Computed properties of Pb2Sn2S3Se (R-3m)

The starting structure is that of Pb4S3Se (R-3m), with 1/2 of the Pb replaced by Sn in one ordered arrangement.

How was it computed?
The geometry is from r2SCAN (our DFT code, 500 eV cutoff) under symmetry constraints. Single-point runs followed with the hybrid HSE06 (our DFT code). Values from PBEsol (our DFT code) and the machine-learned potential PET-OMAD-S follow a separate relaxation.

Computing times, on virtual CPUs of a shared AMD EPYC server
Method | k-points | One run
r2SCAN (our DFT code) | 7×7×7 | 75 s on 1 CPU
r2SCAN (VASP) | 7×7×7 | not given
PBEsol (our DFT code) | 7×7×7 | 42 s on 1 CPU
MS2 (VASP) | 7×7×7 | not given
HSE06 (our DFT code) | 4×4×4 | 44 s on 2 CPUs
HISS+SOC (our DFT code) | 4×4×4 | 2.5 min on 6 CPUs
PET-OMAD-S | n/a | under 1 s on 1 CPU
One run is the wall time to compute the 8-atom cell from scratch, at fixed geometry with those k-points, plus any analysis of its bands, orbitals and charges, which differs between methods.

Spin-orbit coupling is left out of the properties listed below, though the crystal holds Pb. The formation energy's elemental references include the S8 molecule.

What does the calculation predict?
Property | Method and value
Band gap (eV) | r2SCAN gives 0.08, HSE06 gives 0.22, PBEsol gives 0.00
Formation energy (eV/atom) | r2SCAN gives −0.547, PBEsol gives −0.509, PET-OMAD-S gives −0.501
Volume per atom (Å³) | r2SCAN gives 26.28, PBEsol gives 25.33, PET-OMAD-S gives 25.36
Bulk modulus (GPa) | PBEsol gives 59, PET-OMAD-S gives 53
Shear modulus (GPa) | PBEsol gives 33, PET-OMAD-S gives 24
Debye temperature from elasticity (K) | PBEsol gives 248, PET-OMAD-S gives 215

The r2SCAN gap is so narrow that the bands may be crossed or inverted. AK13 in the program VASP disagrees on the band gap, giving 0.92 eV.

What is known of its stability?
The polar vibrations of monochalcogenides of Ge, Sn or Pb are sensitive to the pseudopotential, the basis and, with a narrow gap or none, the k-mesh. Under one functional, two programs can differ on them by tens of cm⁻¹, and even on whether the cell is stable, so a difference between methods needn't come from the functional. At 0 K, r2SCAN finds it unstable, with imaginary vibration at the zone centre (down to 48i cm⁻¹), though PBEsol finds no imaginary vibration at the zone centre.

Where are the atoms?
Trigonal, R-3m (No. 166, hexagonal axes), with a = 4.204 Å, c = 41.199 Å
S 6c (0, 0, 0.2510), 3b (0, 0, 1/2)
Se 3a (0, 0, 0)
Sn 6c (0, 0, 0.3762)
Pb 6c (0, 0, 0.1247)

Sn has 3 S at 2.92 and 3 Se at 3.00 Å; Pb has 6 S at 2.98 to 2.99 Å.